Relaxed structures: MnZn

In MnZn, every Mn atom was replaced by Ti, Ni, Cu or Au. Each began in the structure of MnZn, and the atoms and the lattice relaxed within its symmetry.

TiZn (Pm-3m), held on the lattice of MnZn, relaxed in PBE (Quantum ESPRESSO):
{"group": "Pm-3m", "cell": {"a": 3.021}, "sites": [["Ti", "1a", 0, 0, 0], ["Zn", "1b", 0.5, 0.5, 0.5]]}
